Relaxed structures: AlMoN2

Hydrostatic pressure was applied to AlMoN2. The atoms and the lattice relaxed at each pressure.

AlMoN2 (P-3m1), at 1.5 GPa, relaxed in PBEsol (Quantum ESPRESSO):
{"group": "P-3m1", "cell": {"a": 2.818, "c": 5.264}, "sites": [["Al", "1b", 0, 0, 0.5], ["Mo", "1a", 0, 0, 0], ["N", "2d", "1/3", "2/3", 0.7224]]}

AlMoN2 (P-3m1), at 3 GPa, relaxed in PBEsol (Quantum ESPRESSO):
{"group": "P-3m1", "cell": {"a": 2.814, "c": 5.258}, "sites": [["Al", "1b", 0, 0, 0.5], ["Mo", "1a", 0, 0, 0], ["N", "2d", "1/3", "2/3", 0.7223]]}

AlMoN2 (P-3m1), at 6 GPa, relaxed in PBEsol (Quantum ESPRESSO):
{"group": "P-3m1", "cell": {"a": 2.804, "c": 5.245}, "sites": [["Al", "1b", 0, 0, 0.5], ["Mo", "1a", 0, 0, 0], ["N", "2d", "1/3", "2/3", 0.7221]]}
